Relaxed structures from a DFT study of interstitial Ti in C (Fd-3m)

They can include metastable forms and reference structures, such as a clean host or a free molecule. Learned potentials proposed many of the starting structures, and made any amorphous part.

A periodic cell (C280Ti), relaxed in r2SCAN:
281
Lattice="0 -7.1195 10.6792 -7.1195 -10.6792 0 10.6792 0 -7.1195" pbc="T T T"
C 4.003 -10.248 -6.676
C 9.343 -1.343 -6.666
C 6.605 -5.856 -5.896
C 3.104 -9.359 -5.79
C 4.863 -7.601 -5.817
C 8.433 -4.028 -5.794
C 8.453 -0.456 -5.775
C 7.458 -5.002 -5.073
C 5.728 -6.733 -4.952
C 2.223 -10.241 -4.891
C 3.983 -8.479 -4.907
C 5.735 -3.129 -4.942
C 9.341 -3.123 -4.859
C 7.57 -1.346 -4.871
C 6.446 -4.176 -4.233
C 6.606 -7.675 -4.076
C 4.779 -5.857 -4.078
C 3.134 -11.109 -3.996
C 1.327 -9.353 -4.002
C 4.876 -9.371 -4.015
C 3.078 -7.593 -4.016
C 4.898 -2.239 -4.005
C 8.505 -2.185 -3.956
C 6.681 -0.451 -3.996
C 7.46 -6.852 -3.222
C 5.603 -5.004 -3.223
C 2.28 -11.966 -3.091
C 0.449 -10.235 -3.106
C 4.01 -10.232 -3.112
C 2.208 -8.468 -3.116
C 5.745 -8.504 -3.136
C 0.442 -6.676 -3.114
C 3.946 -6.72 -3.137
C 2.215 -4.899 -3.119
C 4 -3.125 -3.123
C 5.808 -1.347 -3.109
Ti 7.653 -4.806 -3.026
C 7.786 -2.905 -2.89
C 6.446 -6.011 -2.396
C 3.205 -12.817 -2.176
C -2.212 -11.137 -2.227
C 1.352 -11.1 -2.202
C 4.927 -11.095 -2.213
C -0.442 -9.345 -2.222
C 3.107 -9.347 -2.22
C 1.329 -7.567 -2.223
C 4.844 -7.611 -2.236
C -0.444 -5.784 -2.224
C 3.098 -5.796 -2.232
C 1.331 -4.006 -2.226
C 4.881 -4.03 -2.249
C 3.116 -2.234 -2.23
C 6.721 -2.184 -2.173
C 8.716 -3.744 -1.964
C 0.466 -11.961 -1.277
C 4.063 -11.958 -1.307
C -1.328 -10.24 -1.335
C 2.232 -10.217 -1.318
C 5.803 -10.217 -1.328
C -3.108 -8.473 -1.347
C 0.446 -8.451 -1.33
C 3.986 -8.467 -1.333
C 7.565 -8.447 -1.339
C -1.332 -6.677 -1.338
C 2.218 -6.675 -1.332
C 5.738 -6.719 -1.347
C 0.444 -4.894 -1.333
C 4 -4.902 -1.341
C 2.225 -3.121 -1.337
C 5.819 -3.123 -1.341
C 4.014 -1.35 -1.343
C 2.393 -13.628 -1.167
C 7.789 -4.672 -1.122
C -3.999 -11.143 -0.456
C -2.221 -9.362 -0.458
C -4.003 -7.595 -0.47
C 6.68 -7.552 -0.454
C -2.227 -5.795 -0.454
C 4.898 -5.781 -0.455
C 4.908 -2.235 -0.452
C 3.205 -14.637 -0.357
C 4.932 -12.879 -0.42
C 1.38 -12.815 -0.358
C -0.435 -11.098 -0.418
C 3.137 -11.087 -0.42
C 1.339 -9.328 -0.432
C 4.903 -9.331 -0.439
C -0.445 -7.564 -0.445
C 3.112 -7.558 -0.441
C 1.332 -5.782 -0.441
C 8.509 -5.734 -0.399
C -0.446 -4.007 -0.442
C 3.116 -4.008 -0.446
C 6.723 -3.953 -0.401
C 1.335 -2.233 -0.444
C -3.114 -10.257 0.429
C -4.9 -8.483 0.426
C -1.335 -8.475 0.426
C 5.794 -8.44 0.447
C -3.129 -6.721 0.394
C 4.008 -6.665 0.447
C 7.575 -6.647 0.442
C -1.338 -4.9 0.444
C 5.809 -4.886 0.441
C 4.015 -3.119 0.441
C 2.228 -1.347 0.44
C 4.061 -13.769 0.499
C 0.467 -13.736 0.5
C -1.325 -12.01 0.451
C 2.247 -11.954 0.499
C 5.807 -11.999 0.458
C 0.45 -10.211 0.466
C 4.017 -10.209 0.459
C 2.226 -8.439 0.456
C 0.444 -6.667 0.452
C 2.225 -4.892 0.451
C 9.404 -4.873 0.501
C 0.443 -3.119 0.453
C -3.996 -12.908 1.332
C -5.785 -11.139 1.33
C -2.221 -11.129 1.332
C 4.902 -11.11 1.341
C -4.011 -9.382 1.307
C -0.444 -9.334 1.343
C 3.12 -9.323 1.347
C 6.68 -9.334 1.336
C -2.233 -7.615 1.287
C 1.335 -7.55 1.346
C 4.901 -7.552 1.337
C 8.459 -7.554 1.333
C -0.454 -5.781 1.342
C 3.118 -5.777 1.34
C 6.684 -5.774 1.336
C 1.334 -4.002 1.346
C 4.906 -4.001 1.332
C -0.45 -2.235 1.348
C 1.354 -14.663 1.362
C -0.436 -12.876 1.362
C 3.13 -12.879 1.36
C 1.342 -11.086 1.366
C 10.262 -5.78 1.362
C 4.023 -15.577 2.24
C -1.328 -13.787 2.231
C 2.232 -13.781 2.24
C -6.668 -12.015 2.232
C -3.108 -12.015 2.224
C 0.446 -11.99 2.244
C 4.002 -12.001 2.227
C -4.899 -10.254 2.215
C -1.333 -10.233 2.226
C 2.222 -10.207 2.24
C 5.787 -10.224 2.225
C -3.133 -8.511 2.18
C 0.444 -8.439 2.237
C 4.009 -8.438 2.231
C 7.569 -8.447 2.226
C -1.345 -6.719 2.18
C 2.228 -6.662 2.235
C 5.792 -6.666 2.227
C 9.351 -6.674 2.232
C 4.014 -4.889 2.227
C 7.573 -4.887 2.233
C 2.236 -3.109 2.23
C 0.444 -4.885 2.252
C -2.393 -6.01 2.888
C 1.336 -16.466 3.119
C -0.442 -14.68 3.119
C 3.112 -14.687 3.115
C -5.752 -12.879 3.125
C -2.219 -12.9 3.118
C 1.329 -12.893 3.12
C 4.875 -12.909 3.091
C -3.994 -11.122 3.113
C -0.444 -11.111 3.125
C 3.102 -11.111 3.111
C 6.666 -11.127 3.105
C -2.227 -9.351 3.105
C 1.334 -9.324 3.128
C 4.894 -9.337 3.115
C 8.453 -9.345 3.117
C -0.454 -7.552 3.121
C 3.118 -7.551 3.123
C 6.678 -7.562 3.117
C 1.339 -5.77 3.128
C 4.902 -5.779 3.118
C 3.126 -3.998 3.119
C -0.397 -3.951 3.166
C -1.33 -15.572 4.009
C 2.221 -15.58 4.004
C -3.105 -13.788 4.01
C 0.442 -13.791 4.006
C 3.986 -13.805 3.988
C -4.869 -11.995 4.011
C -1.332 -12.008 4.009
C 2.207 -12.008 3.997
C 5.742 -12.032 3.954
C -3.109 -10.233 4.003
C 0.442 -10.22 4.012
C 3.981 -10.228 3.987
C 7.559 -10.24 4.003
C 5.789 -8.453 4.009
C -1.338 -8.45 4.001
C 2.224 -8.438 4.014
C 4.012 -6.668 4.011
C 7.567 -6.679 4.01
C 0.443 -6.644 4.016
C 2.239 -4.882 4.016
C 0.506 -3.056 4.03
C -1.12 -4.671 4.23
C 4.842 -11.133 4.845
C -0.444 -16.467 4.898
C -2.218 -14.681 4.899
C 1.324 -14.689 4.891
C -3.986 -12.892 4.903
C -0.445 -12.9 4.897
C 3.079 -12.912 4.869
C -2.219 -11.117 4.898
C 1.327 -11.117 4.896
C 6.674 -9.357 4.899
C -4.004 -9.344 4.891
C -0.446 -9.333 4.897
C 3.11 -9.338 4.897
C -2.243 -7.568 4.873
C 4.9 -7.565 4.9
C 1.334 -7.547 4.902
C 3.125 -5.779 4.902
C 1.371 -3.981 4.919
C -0.396 -5.733 4.951
C 3.946 -12.034 5.739
C -3.103 -15.572 5.79
C 0.442 -15.579 5.785
C -4.866 -13.778 5.802
C -1.331 -13.792 5.788
C 2.203 -13.804 5.774
C -3.102 -12.005 5.791
C 0.441 -12.011 5.785
C -1.333 -10.225 5.787
C 2.216 -10.229 5.783
C 4.009 -8.456 5.789
C 0.443 -8.441 5.786
C 2.236 -6.668 5.793
C 5.791 -6.679 5.789
C -1.336 -6.636 5.782
C 0.506 -4.871 5.845
C -2.216 -16.468 6.677
C -3.985 -14.68 6.686
C -0.444 -14.685 6.676
C -2.217 -12.9 6.679
C 1.326 -12.907 6.672
C -3.99 -11.111 6.682
C -0.445 -11.119 6.676
C 3.098 -11.131 6.662
C -2.222 -9.334 6.675
C 1.331 -9.339 6.675
C 3.122 -7.568 6.676
C -0.447 -7.549 6.672
C 1.369 -5.776 6.702
C -3.103 -17.364 7.563
C -4.868 -15.575 7.582
C -1.329 -15.577 7.565
C -3.102 -13.791 7.57
C -1.331 -12.01 7.567
C -3.106 -10.224 7.568
C 0.443 -10.231 7.565
C 2.228 -8.458 7.563
C -1.333 -8.443 7.563
C 0.456 -6.668 7.573
C -3.989 -16.477 8.454
C -5.753 -14.681 8.477
C -2.217 -14.689 8.453
C -3.992 -12.901 8.46
C -2.22 -11.12 8.457
C -0.445 -9.341 8.454
C 1.338 -7.572 8.454
C -4.888 -17.368 9.339
C -4.884 -13.801 9.344
C -3.11 -12.013 9.343
C -1.334 -10.233 9.347
C 0.446 -8.46 9.346
C -5.78 -16.482 10.231
C -0.445 -7.574 10.238

A periodic cell (C280Ti, charge -2), relaxed in r2SCAN with forces of up to 0.10 eV/Å left:
281
Lattice="0 -7.1195 10.6792 -7.1195 -10.6792 0 10.6792 0 -7.1195" pbc="T T T"
C 9.354 -1.342 -6.672
C 4.058 -10.234 -6.623
C 4.907 -7.557 -5.771
C 6.68 -5.781 -5.783
C 8.455 -4.003 -5.789
C 8.46 -0.467 -5.76
C 3.15 -9.326 -5.738
C 2.233 -10.235 -4.88
C 4.021 -8.45 -4.87
C 5.787 -6.673 -4.894
C 7.567 -4.896 -4.897
C 5.789 -3.111 -4.898
C 9.345 -3.123 -4.891
C 7.571 -1.35 -4.882
C 3.114 -11.129 -3.999
C 1.332 -9.342 -4.003
C 4.899 -9.347 -4
C 3.108 -7.559 -4.002
C 6.673 -7.576 -4.016
C 4.883 -5.784 -4.014
C 6.672 -4.01 -4.007
C 4.897 -2.223 -4.005
C 8.452 -2.241 -3.994
C 6.676 -0.449 -4.004
C 2.222 -12.021 -3.112
C 0.444 -10.233 -3.118
C 4.002 -10.24 -3.114
C 2.218 -8.455 -3.116
C 5.779 -8.471 -3.128
C 0.443 -6.671 -3.113
C 3.987 -6.678 -3.127
C 7.559 -6.697 -3.138
C 2.222 -4.892 -3.113
C 5.767 -4.905 -3.133
C 4.007 -3.113 -3.113
C 7.565 -3.135 -3.102
C 5.786 -1.338 -3.114
C 4.86 -7.576 -2.254
C 6.637 -5.806 -2.26
C 3.107 -12.912 -2.223
C -2.224 -11.125 -2.225
C 1.328 -11.124 -2.232
C 4.885 -11.138 -2.229
C 3.102 -9.351 -2.23
C -0.447 -9.344 -2.227
C 1.33 -7.564 -2.227
C -0.445 -5.783 -2.225
C 3.104 -5.784 -2.233
C 1.339 -4.006 -2.227
C 4.891 -4.011 -2.229
C 8.45 -4.042 -2.207
C 3.116 -2.224 -2.225
C 6.674 -2.233 -2.224
C 5.728 -6.704 -1.38
C 7.535 -4.975 -1.355
C 2.222 -13.802 -1.329
C 0.444 -12.009 -1.347
C 4 -12.02 -1.333
C 5.772 -10.257 -1.35
C -1.335 -10.234 -1.337
C 2.216 -10.239 -1.34
C 0.443 -8.455 -1.338
C 3.983 -8.467 -1.347
C -3.108 -8.449 -1.33
C -1.332 -6.671 -1.334
C 2.218 -6.676 -1.339
C 0.446 -4.894 -1.336
C 3.989 -4.9 -1.346
C 2.227 -3.119 -1.335
C 5.79 -3.128 -1.333
C 4.007 -1.336 -1.335
C 8.308 -6.067 -0.666
C 6.545 -7.687 -0.563
C 1.328 -12.886 -0.461
C -0.448 -11.125 -0.451
C 4.858 -9.376 -0.456
C 3.103 -7.57 -0.451
C 4.864 -5.791 -0.466
C 3.106 -4.005 -0.451
C 3.158 -14.649 -0.442
C 4.912 -12.887 -0.439
C -4 -11.123 -0.442
C 3.102 -11.131 -0.446
C -2.222 -9.343 -0.445
C 1.329 -9.348 -0.449
C -3.988 -7.553 -0.434
C -0.444 -7.564 -0.447
C -2.219 -5.779 -0.444
C 1.332 -5.786 -0.448
C -0.444 -4.004 -0.448
C 6.675 -4.031 -0.438
C 1.343 -2.231 -0.447
C 4.892 -2.228 -0.447
C 7.572 -7.035 0.099
C 0.459 -13.757 0.431
C -1.34 -12.013 0.44
C 2.223 -12.008 0.446
C 5.794 -12.005 0.444
C -3.11 -10.234 0.445
C 0.442 -10.236 0.44
C 3.986 -10.249 0.439
C -1.332 -8.455 0.442
C 2.218 -8.459 0.44
C 5.728 -8.5 0.417
C -3.103 -6.67 0.448
C 0.445 -6.676 0.443
C 3.989 -6.678 0.436
C -1.33 -4.893 0.445
C 2.219 -4.897 0.442
C 5.702 -4.871 0.429
C 0.446 -3.118 0.445
C 3.974 -3.097 0.442
C 2.224 -1.332 0.449
C 4.045 -13.753 0.452
C -4.865 -8.447 0.468
C 2.412 -15.315 0.603
C 8.316 -7.799 1.064
C 1.43 -14.488 1.319
C -4.021 -12.898 1.33
C -0.454 -12.89 1.335
C -2.228 -11.128 1.327
C 1.332 -11.12 1.335
C 4.89 -11.125 1.336
C 6.641 -9.377 1.316
C -3.99 -9.345 1.344
C -0.445 -9.349 1.329
C 3.106 -9.348 1.333
C -2.219 -7.567 1.334
C 1.333 -7.569 1.331
C 4.873 -7.57 1.325
Ti 8.341 -5.854 1.309
C -0.443 -5.787 1.334
C 3.104 -5.786 1.332
C 1.33 -4.008 1.334
C 4.841 -3.969 1.322
C -0.446 -2.233 1.338
C 3.133 -12.871 1.356
C -5.761 -11.122 1.359
C 10.384 -5.702 1.441
C 6.405 -5.607 1.464
C -1.38 -13.752 2.23
C -6.674 -12.016 2.23
C -3.131 -12.013 2.217
C 0.442 -12.003 2.229
C 4.014 -11.996 2.231
C -4.883 -10.238 2.237
C -1.335 -10.245 2.211
C 2.223 -10.232 2.225
C 5.773 -10.244 2.215
C -3.107 -8.464 2.221
C 0.447 -8.459 2.219
C 3.997 -8.456 2.221
C 7.54 -8.481 2.152
C -1.331 -6.68 2.221
C 2.221 -6.676 2.222
C 5.722 -6.655 2.241
C 0.444 -4.9 2.226
C 3.98 -4.887 2.228
C 7.242 -4.76 2.245
C 2.213 -3.115 2.225
C 4.093 -15.52 2.286
C 2.233 -13.723 2.285
C 9.574 -6.561 2.5
C -5.793 -12.911 3.116
C -2.25 -12.887 3.11
C 1.333 -12.864 3.15
C 4.906 -12.887 3.125
C -4.007 -11.136 3.106
C -0.447 -11.124 3.111
C 3.119 -11.11 3.123
C 6.677 -11.119 3.111
C -2.222 -9.37 3.092
C 1.336 -9.345 3.114
C 4.898 -9.338 3.109
C 8.457 -9.334 3.087
C -0.442 -7.577 3.105
C 3.107 -7.565 3.117
C 6.692 -7.542 3.083
C -2.225 -5.794 3.109
C 1.334 -5.791 3.113
C 4.85 -5.785 3.145
C -0.449 -4.015 3.118
C 3.099 -4.005 3.116
C -0.511 -14.602 3.18
C 3.134 -14.644 3.158
C 1.527 -16.533 3.33
C -1.363 -15.562 4.035
C -3.128 -13.794 4.005
C 0.439 -13.76 4.036
C 4.018 -13.772 4.026
C -4.902 -12.024 4.001
C -1.343 -12.017 3.998
C 2.225 -11.989 4.024
C 5.793 -12.005 4.009
C -3.118 -10.268 3.978
C 0.447 -10.235 4.003
C 4.011 -10.223 4.007
C 7.569 -10.224 3.993
C -1.335 -8.493 3.968
C 2.226 -8.455 4.006
C 5.798 -8.441 3.991
C 0.45 -6.682 3.998
C 3.982 -6.67 4.024
C 7.609 -6.685 4.034
C -1.335 -4.91 4.007
C 2.217 -4.896 4.009
C 0.438 -3.122 4.008
C 2.255 -15.524 4.082
C -4.014 -9.397 4.847
C -2.22 -7.627 4.83
C -0.436 -16.457 4.897
C -2.242 -14.682 4.912
C 1.336 -14.652 4.923
C -4.012 -12.911 4.893
C -0.448 -12.887 4.91
C 3.116 -12.884 4.907
C -2.225 -11.146 4.875
C 1.338 -11.112 4.905
C 4.898 -11.117 4.897
C -0.444 -9.358 4.883
C 3.119 -9.339 4.898
C 6.68 -9.339 4.889
C 1.336 -7.569 4.896
C 4.898 -7.557 4.893
C -0.44 -5.803 4.884
C 3.1 -5.785 4.909
C 1.33 -4.011 4.898
C -3.143 -8.541 5.702
C -1.325 -6.736 5.714
C -3.125 -15.571 5.797
C 0.446 -15.565 5.791
C -4.896 -13.795 5.788
C -1.34 -13.79 5.792
C 2.222 -13.776 5.799
C -3.118 -12.025 5.777
C 0.445 -12.006 5.794
C 4.004 -12.006 5.786
C -1.335 -10.271 5.754
C 2.228 -10.227 5.791
C 0.452 -8.46 5.784
C 4.011 -8.45 5.784
C 2.218 -6.672 5.796
C 5.79 -6.671 5.784
C 0.445 -4.901 5.789
C -2.217 -9.408 6.616
C -2.225 -16.462 6.677
C -4.006 -14.681 6.685
C -0.447 -14.68 6.678
C -2.226 -12.904 6.676
C 1.335 -12.894 6.682
C -4.005 -11.133 6.665
C -0.442 -11.13 6.671
C 3.116 -11.118 6.678
C 1.341 -9.343 6.677
C -0.443 -7.577 6.666
C 3.117 -7.562 6.677
C 1.333 -5.781 6.688
C -3.117 -10.255 7.543
C -1.315 -8.531 7.51
C -3.112 -17.352 7.567
C -4.887 -15.564 7.578
C -1.335 -15.571 7.566
C -3.112 -13.789 7.57
C -1.334 -12.015 7.563
C 0.454 -10.242 7.564
C 2.229 -8.45 7.569
C 0.45 -6.658 7.59
C -2.222 -11.124 8.448
C -0.429 -9.359 8.444
C -3.997 -16.458 8.461
C -2.222 -14.68 8.457
C -5.741 -14.645 8.477
C -3.992 -12.89 8.46
C 1.343 -7.561 8.464
C -3.105 -12.007 9.343
C -1.329 -10.233 9.334
C 0.464 -8.467 9.347
C -4.881 -17.347 9.356
C -4.868 -13.77 9.356
C -5.735 -16.447 10.277
C -0.37 -7.594 10.283

A periodic cell (C280Ti, charge -1, net moment 1 μB), relaxed in r2SCAN with forces of up to 0.15 eV/Å left:
281
Lattice="0 -7.1195 10.6792 -7.1195 -10.6792 0 10.6792 0 -7.1195" pbc="T T T"
C 9.357 -1.345 -6.668
C 4.064 -10.237 -6.615
C 4.905 -7.558 -5.772
C 6.678 -5.782 -5.784
C 8.456 -4.003 -5.79
C 8.464 -0.465 -5.76
C 3.152 -9.329 -5.733
C 2.234 -10.236 -4.877
C 4.021 -8.45 -4.869
C 5.786 -6.672 -4.895
C 7.566 -4.895 -4.898
C 5.788 -3.109 -4.9
C 9.345 -3.123 -4.89
C 7.571 -1.347 -4.884
C 3.114 -11.131 -3.995
C 1.333 -9.342 -4
C 4.898 -9.349 -3.999
C 3.108 -7.558 -4.001
C 6.671 -7.576 -4.017
C 4.883 -5.784 -4.015
C 6.671 -4.008 -4.01
C 4.896 -2.222 -4.007
C 8.453 -2.24 -3.995
C 6.676 -0.446 -4.004
C 2.221 -12.022 -3.11
C 0.443 -10.233 -3.116
C 4.001 -10.242 -3.111
C 2.219 -8.455 -3.115
C 5.777 -8.472 -3.129
C 0.444 -6.67 -3.112
C 3.987 -6.678 -3.128
C 7.557 -6.695 -3.14
C 2.224 -4.891 -3.112
C 5.766 -4.902 -3.135
C 4.006 -3.112 -3.116
C 7.563 -3.132 -3.106
C 5.785 -1.335 -3.117
C 4.859 -7.577 -2.256
C 6.634 -5.806 -2.264
C 3.106 -12.915 -2.219
C -2.225 -11.124 -2.225
C 1.327 -11.125 -2.229
C 4.883 -11.139 -2.226
C 3.102 -9.351 -2.228
C -0.447 -9.343 -2.226
C 1.331 -7.563 -2.225
C -0.444 -5.783 -2.224
C 3.106 -5.784 -2.232
C 1.341 -4.007 -2.225
C 4.889 -4.009 -2.232
C 8.447 -4.038 -2.213
C 3.118 -2.224 -2.225
C 6.671 -2.23 -2.227
C 5.727 -6.703 -1.384
C 7.526 -4.961 -1.363
C 2.215 -13.804 -1.325
C 0.44 -12.01 -1.344
C 3.997 -12.023 -1.331
C 5.772 -10.258 -1.349
C -1.336 -10.232 -1.337
C 2.215 -10.24 -1.339
C 0.443 -8.454 -1.337
C 3.983 -8.467 -1.347
C -3.108 -8.448 -1.329
C -1.332 -6.671 -1.333
C 2.22 -6.675 -1.338
C 0.447 -4.895 -1.336
C 3.991 -4.899 -1.346
C 2.229 -3.119 -1.335
C 5.783 -3.122 -1.34
C 4.006 -1.335 -1.335
C 8.308 -6.043 -0.672
C 6.547 -7.688 -0.575
C 1.324 -12.89 -0.456
C -0.45 -11.123 -0.45
C 4.858 -9.375 -0.456
C 3.105 -7.568 -0.45
C 4.869 -5.79 -0.466
C 3.108 -4.006 -0.45
C 3.142 -14.658 -0.43
C 4.903 -12.895 -0.438
C -3.999 -11.124 -0.441
C 3.101 -11.132 -0.446
C -2.222 -9.342 -0.444
C 1.33 -9.347 -0.449
C -3.99 -7.554 -0.434
C -0.444 -7.564 -0.447
C -2.22 -5.78 -0.443
C 1.333 -5.785 -0.447
C -0.443 -4.006 -0.447
C 6.665 -4.022 -0.448
C 1.347 -2.235 -0.444
C 4.889 -2.225 -0.448
C 7.577 -7.05 0.094
C 0.437 -13.756 0.427
C -1.345 -12.007 0.44
C 2.218 -12.011 0.446
C 5.788 -12.012 0.445
C -3.111 -10.233 0.446
C 0.441 -10.234 0.44
C 3.985 -10.249 0.439
C -1.332 -8.454 0.442
C 2.22 -8.457 0.44
C 5.731 -8.496 0.415
C -3.104 -6.67 0.449
C 0.446 -6.676 0.443
C 3.993 -6.673 0.436
C -1.33 -4.894 0.445
C 2.22 -4.896 0.443
C 5.713 -4.862 0.425
C 0.447 -3.12 0.447
C 3.976 -3.096 0.442
C 4.033 -13.764 0.458
C -4.866 -8.447 0.469
C 2.226 -1.333 0.451
C 9.502 -4.711 0.583
C 8.308 -7.838 1.051
C -4.02 -12.898 1.332
C -0.463 -12.882 1.334
C -2.23 -11.124 1.329
C 1.331 -11.118 1.335
C 4.883 -11.131 1.335
C 6.634 -9.384 1.315
C -3.991 -9.345 1.346
C -0.445 -9.347 1.329
C 3.11 -9.343 1.332
C -2.219 -7.566 1.334
C 1.335 -7.567 1.332
C 4.886 -7.555 1.322
Ti 8.345 -5.944 1.336
C -0.443 -5.787 1.334
C 3.107 -5.783 1.332
C 1.331 -4.009 1.335
C 4.843 -3.965 1.324
C -0.444 -2.235 1.341
C 1.329 -14.534 1.362
C 3.117 -12.885 1.351
C -5.757 -11.124 1.365
C 10.385 -5.714 1.445
C 6.447 -5.569 1.459
C 0.193 -15.361 2.22
C -1.382 -13.747 2.233
C -6.673 -12.018 2.234
C -3.131 -12.011 2.219
C 0.439 -12 2.229
C 4.004 -12.005 2.232
C -4.882 -10.239 2.24
C -1.336 -10.242 2.214
C 2.225 -10.23 2.225
C 5.767 -10.25 2.214
C -3.107 -8.462 2.221
C 0.448 -8.458 2.219
C 7.536 -8.493 2.152
C 4.005 -8.448 2.221
C -1.33 -6.68 2.221
C 2.223 -6.675 2.222
C 5.745 -6.628 2.243
C 0.444 -4.9 2.226
C 3.983 -4.884 2.228
C 2.214 -3.116 2.226
C 4.091 -15.522 2.289
C 2.217 -13.74 2.276
C 9.592 -6.576 2.512
C -5.793 -12.912 3.12
C -2.251 -12.884 3.113
C 1.329 -12.865 3.148
C 4.902 -12.89 3.125
C -4.006 -11.136 3.108
C -0.449 -11.122 3.113
C 3.117 -11.111 3.121
C 6.675 -11.121 3.111
C -2.223 -9.367 3.095
C 1.337 -9.343 3.114
C 4.899 -9.336 3.107
C 8.459 -9.337 3.087
C -0.441 -7.575 3.105
C 3.112 -7.561 3.115
C 6.697 -7.536 3.081
C -2.226 -5.794 3.107
C 1.335 -5.79 3.113
C 4.858 -5.776 3.144
C -0.449 -4.015 3.118
C 3.1 -4.003 3.118
C -0.499 -14.592 3.187
C 3.131 -14.65 3.156
C 1.53 -16.522 3.331
C -1.353 -15.557 4.031
C -3.128 -13.793 4.007
C 0.438 -13.752 4.046
C 4.015 -13.772 4.025
C -4.902 -12.024 4.004
C -1.343 -12.016 4
C 2.225 -11.991 4.021
C 5.79 -12.005 4.008
C -3.118 -10.268 3.979
C 0.448 -10.233 4.003
C 4.011 -10.223 4.005
C 7.569 -10.226 3.992
C -1.333 -8.488 3.972
C 2.228 -8.453 4.005
C 5.799 -8.438 3.989
C 0.452 -6.681 3.997
C 3.987 -6.666 4.021
C 7.609 -6.682 4.034
C -1.336 -4.909 4.005
C 2.216 -4.896 4.01
C 0.437 -3.124 4.01
C 2.259 -15.521 4.089
C -4.016 -9.398 4.845
C -2.225 -7.624 4.832
C -0.434 -16.454 4.898
C -2.238 -14.679 4.911
C 1.336 -14.649 4.929
C -4.014 -12.911 4.896
C -0.448 -12.882 4.916
C 3.115 -12.885 4.906
C -2.226 -11.147 4.876
C 1.338 -11.111 4.904
C 4.897 -11.116 4.895
C -0.443 -9.357 4.884
C 3.119 -9.339 4.896
C 6.681 -9.337 4.887
C 1.339 -7.567 4.895
C 4.9 -7.555 4.891
C -0.438 -5.801 4.882
C 3.103 -5.783 4.908
C 1.327 -4.011 4.903
C -3.143 -8.544 5.697
C -1.32 -6.729 5.715
C -3.122 -15.569 5.796
C 0.447 -15.563 5.794
C -4.899 -13.797 5.791
C -1.339 -13.787 5.795
C 2.223 -13.775 5.802
C -3.119 -12.026 5.778
C 0.447 -12.004 5.796
C 4.003 -12.005 5.785
C -1.333 -10.274 5.753
C 2.229 -10.227 5.789
C 0.453 -8.459 5.783
C 4.011 -8.449 5.782
C 2.221 -6.673 5.794
C 5.791 -6.669 5.784
C 0.442 -4.904 5.796
C -2.216 -9.415 6.612
C -2.223 -16.46 6.677
C -4.006 -14.681 6.685
C -0.447 -14.679 6.68
C -2.227 -12.904 6.678
C 1.336 -12.893 6.684
C -4.009 -11.138 6.665
C -0.44 -11.13 6.673
C 3.116 -11.118 6.677
C 1.343 -9.344 6.677
C -0.442 -7.58 6.669
C 3.119 -7.562 6.677
C 1.335 -5.784 6.689
C -3.119 -10.26 7.543
C -1.308 -8.546 7.508
C -3.111 -17.351 7.566
C -4.887 -15.566 7.578
C -1.335 -15.57 7.567
C -3.113 -13.789 7.571
C -1.333 -12.016 7.564
C 0.457 -10.244 7.565
C 2.231 -8.452 7.568
C 0.457 -6.667 7.592
C -2.222 -11.127 8.449
C -0.425 -9.365 8.447
C -3.996 -16.459 8.462
C -2.222 -14.68 8.458
C -5.745 -14.65 8.479
C -3.995 -12.893 8.46
C 1.347 -7.565 8.467
C -3.107 -12.008 9.344
C -1.327 -10.237 9.335
C -4.879 -17.348 9.357
C -4.871 -13.772 9.357
C 0.468 -8.471 9.35
C -5.735 -16.45 10.279
C -0.358 -7.602 10.297
